YTaSe2Te2 (P-6m2)

YTaSe2Te2 was built from ScVSe2Te2 (P-6m2; itself made from MoSe2 by substitution) by replacing Sc by Y, then replacing V by Ta.

PBE+D3(BJ): plane-wave DFT, gave the structure

Computing times, on virtual CPUs of a shared Intel Xeon (Granite Rapids) server
Method | k-points | One run
PBE+D3(BJ) | 10×10×2 | 3.2 min on 2 CPUs
r2SCAN | 10×10×2 | 3 min on 1 CPU
HSE06 | 6×6×1 | 2.2 min on 6 CPUs
One run is the wall time to compute the 12-atom cell from scratch, at fixed geometry with those k-points, plus any analysis of its bands, orbitals and charges, which differs between methods.

A machine-learned potential finds that this structure, once disturbed, distorts and gains at least 37 meV per atom. The density of states is a broadened average over interpolated bands, and can be 20% or more from the value at the Fermi level itself.

data_YTaSe2Te2
_symmetry_space_group_name_H-M 'P-6m2'
_symmetry_Int_Tables_number 187
_cell_length_a 3.837
_cell_length_b 3.837
_cell_length_c 12.329
_cell_angle_alpha 90
_cell_angle_beta 90
_cell_angle_gamma 120
loop_
_atom_site_label
_atom_site_fract_x
_atom_site_fract_y
_atom_site_fract_z
Y1 0.3333 0.6667 0
Ta1 0.6667 0.3333 0.5
Se1 0.6667 0.3333 0.1379
Te1 0.3333 0.6667 0.3571

Method | Formation energy (eV/atom) | Volume per atom (Å³) | Density of states within 0.4 eV of E_F (states/eV per atom)
PBE+D3(BJ) | −0.723 | 26.19 | 0.84

It has no band gap in PBE+D3(BJ), and the states at the Fermi level are mainly Se p and Ta d.